Relaxed structures: MnO2

A uniaxial stress strained MnO2 along [110]. Positive strain is tensile. The atoms and the rest of the lattice relaxed, so that the only stress is the imposed one.

MnO2 (P42nm), -0.5% uniaxial strain along [110], spin-polarized, relaxed in r2SCAN:
{"group": "Cmm2", "cell": {"a": 6.175, "b": 6.205, "c": 2.864}, "sites": [["Mn", "2a", 0, 0, 0.0034], ["Mn", "2b", 0, 0.5, 0.5033], ["O", "4d", 0.1946, 0.5, 0.9983], ["O", "4e", 0, 0.1947, 0.4984]]}

MnO2 (P42nm), -0.5% uniaxial strain along [110], spin-polarized, relaxed in PBE:
{"group": "Cmm2", "cell": {"a": 6.239, "b": 6.268, "c": 2.871}, "sites": [["Mn", "2a", 0, 0, 0.0048], ["Mn", "2b", 0, 0.5, 0.5047], ["O", "4d", 0.1945, 0.5, 0.9976], ["O", "4e", 0, 0.1945, 0.4977]]}

MnO2 (P42nm), +0.5% uniaxial strain along [110], spin-polarized, relaxed in r2SCAN:
{"group": "Cmm2", "cell": {"a": 6.209, "b": 6.238, "c": 2.853}, "sites": [["Mn", "2a", 0, 0, 0.9968], ["Mn", "2b", 0, 0.5, 0.4967], ["O", "4d", 0.1948, 0, 0.5017], ["O", "4e", 0, 0.3052, 0.0016]]}

MnO2 (P42nm), +0.5% uniaxial strain along [110], spin-polarized, relaxed in PBE:
{"group": "Cmm2", "cell": {"a": 6.273, "b": 6.302, "c": 2.86}, "sites": [["Mn", "2a", 0, 0, 0.9955], ["Mn", "2b", 0, 0.5, 0.4954], ["O", "4d", 0.1946, 0, 0.5023], ["O", "4e", 0, 0.3054, 0.0022]]}

MnO2 (P42nm), +1% uniaxial strain along [110], spin-polarized, relaxed in r2SCAN:
{"group": "Cmm2", "cell": {"a": 6.21, "b": 6.269, "c": 2.848}, "sites": [["Mn", "2a", 0, 0, 0.9969], ["Mn", "2b", 0, 0.5, 0.4967], ["O", "4d", 0.1948, 0, 0.5017], ["O", "4e", 0, 0.3051, 0.0015]]}

MnO2 (P42nm), +1% uniaxial strain along [110], spin-polarized, relaxed in PBE:
{"group": "Cmm2", "cell": {"a": 6.275, "b": 6.333, "c": 2.854}, "sites": [["Mn", "2a", 0, 0, 0.9956], ["Mn", "2b", 0, 0.5, 0.4954], ["O", "4d", 0.1947, 0, 0.5024], ["O", "4e", 0, 0.3053, 0.0022]]}

MnO2 (P42nm), +1% uniaxial strain along [110], other dimensions held, spin-polarized, relaxed in r2SCAN:
{"group": "Cmm2", "cell": {"a": 6.206, "b": 6.269, "c": 2.858}, "sites": [["Mn", "2a", 0, 0, 0.9969], ["Mn", "2b", 0, 0.5, 0.4967], ["O", "4d", 0.1946, 0, 0.5017], ["O", "4e", 0, 0.3053, 0.0015]]}

MnO2 (P42nm), +1% uniaxial strain along [110], other dimensions held, spin-polarized, relaxed in PBE:
{"group": "Cmm2", "cell": {"a": 6.271, "b": 6.333, "c": 2.865}, "sites": [["Mn", "2a", 0, 0, 0.9955], ["Mn", "2b", 0, 0.5, 0.4953], ["O", "4d", 0.1944, 0, 0.5024], ["O", "4e", 0, 0.3056, 0.0022]]}
